Monoclinic CoNiInSb from first principles

The starting structure is that of NiSi (P2_13), with Si replaced by equal parts of In and Sb and half of the Ni replaced by Co in one ordered arrangement.

Method
The geometry is from r2SCAN (our DFT code, 500 eV cutoff) under symmetry constraints. Single-point runs followed with the hybrid HSE06 (our DFT code) and the hybrid HSE12s+SOC (our DFT code). Values from PBEsol (our DFT code) follow a separate relaxation.

Computing times, on virtual CPUs of a shared AMD EPYC server
Method | k-points | One run
r2SCAN (our DFT code) | 7×7×7 | 2.5 min on 1 CPU
r2SCAN (VASP) | 7×7×7 | not given
PBEsol (our DFT code) | 7×7×7 | 92 s on 1 CPU
r2SCAN+rVV10 (our DFT code) | 7×7×7 | 84 s on 1 CPU
HSE06 (our DFT code) | 7×7×7 | 3.1 min on 8 CPUs
HSE12s+SOC (our DFT code) | 7×7×7 | 15 min on 16 CPUs
One run is the wall time to compute the 8-atom cell from scratch, at fixed geometry with those k-points, plus any analysis of its bands, orbitals and charges, which differs between methods.

The properties listed below are for a state with no moment on Co or Ni. HSE06 tends to make a metal's bands too wide and its moments too large, so a GGA is often nearer to measurement. HSE12s+SOC tends to make a metal's bands too wide and its moments too large, so a GGA is often nearer to measurement. HSE12s is a refit of the screened hybrid HSE06, with more exact exchange of half the range. The density of states is a broadened average over interpolated bands, and can be 20% or more from the value at the Fermi level itself.

Structure
data_CoNiInSb
_symmetry_space_group_name_H-M 'P21'
_symmetry_Int_Tables_number 4
_cell_length_a 4.899
_cell_length_b 4.977
_cell_length_c 5.181
_cell_angle_alpha 90
_cell_angle_beta 95.41
_cell_angle_gamma 90
loop_
_atom_site_label
_atom_site_fract_x
_atom_site_fract_y
_atom_site_fract_z
Co1 0.3876 0.3577 0.6177
Ni1 0.0953 0.1391 0.1617
In1 0.5814 0.3386 0.1482
Sb1 0.0923 0.6645 0.3258

Stability
At 0 K, PBEsol finds no imaginary vibration at the zone centre. In r2SCAN it is unstable against its elements.

Properties
Property | Method and value
Formation energy (eV/atom) | r2SCAN gives 0.153, PBEsol gives 0.028
Volume per atom (Å³) | r2SCAN gives 15.72, PBEsol gives 15.46
Bulk modulus (GPa) | PBEsol gives 134
Density of states at E_F (states/eV per atom) | r2SCAN gives 0.56, HSE06 gives 0.35, PBEsol gives 0.60, HSE12s+SOC gives 0.37
Shear modulus (GPa) | PBEsol gives 18
Debye temperature from elasticity (K) | PBEsol gives 189

It has no band gap in r2SCAN, and the states at the Fermi level are mainly Co d and Ni d. It has none in HSE06 or HSE12s+SOC either.